Computed properties of CeLaSb2Te2 (P4mm)

The starting structure is that of LaSbTe (P4/nmm), with half of the La replaced by Ce in one ordered arrangement.

How was it computed?
Structure relaxed by PBEsol in the program VASP. Relaxed separately: the machine-learned potential PET-OMat-S.

Computing times, on virtual CPUs of a shared server
Method | k-points | One run
PBEsol (VASP) | 9×9×4 | 4.8 min on 2 CPUs
PET-OMat-S | n/a | under 1 s on 1 CPU
One run is the wall time to compute the 6-atom cell from scratch, at fixed geometry with those k-points, plus any analysis of its bands, orbitals and charges, which differs between methods.

The density of states is a broadened average over interpolated bands, and can be 20% or more from the value at the Fermi level itself. The orbitals' densities at the program's own Fermi level add up to more than the PBEsol density of states. Two such values in three are over 10% too low, and some by half. Bulk CeLaSb2Te2 was computed with parallel spins. At its relaxed geometry under PBEsol, one antiparallel start ends within 15 meV per magnetic atom, so the true order is left open. The k-mesh alone can make changes of about 3% in the density of states, so its trend here is hardly resolved.

What does the calculation predict?
Property | Method and value
Formation energy (eV/atom) | PBEsol gives −1.216, PET-OMat-S gives −1.227
Spin moment per atom (μB) | PBEsol gives 0.10
Volume per atom (Å³) | PBEsol gives 29.03, PET-OMat-S gives 30.59
Bulk modulus (GPa) | PET-OMat-S gives 52
Density of states at E_F (states/eV per atom) | PBEsol gives 1.04

It has no band gap in PBEsol, and the states at the Fermi level are mainly Ce f.

What is known of its stability?
At 0 K, PET-OMat-S finds no imaginary vibration in a supercell of 24 atoms.

Where are the atoms?
{"space_group": "P4mm (No. 99)", "abc_angstrom": [4.339, 4.339, 9.253], "angles": [90, 90, 90], "sites": [["Sb", "2c", 0, 0.5, 0.9941], ["Te", "1a", 0, 0, 0.6367], ["Te", "1b", 0.5, 0.5, 0.3759], ["La", "1a", 0, 0, 0.2745], ["Ce", "1b", 0.5, 0.5, 0.7248]]}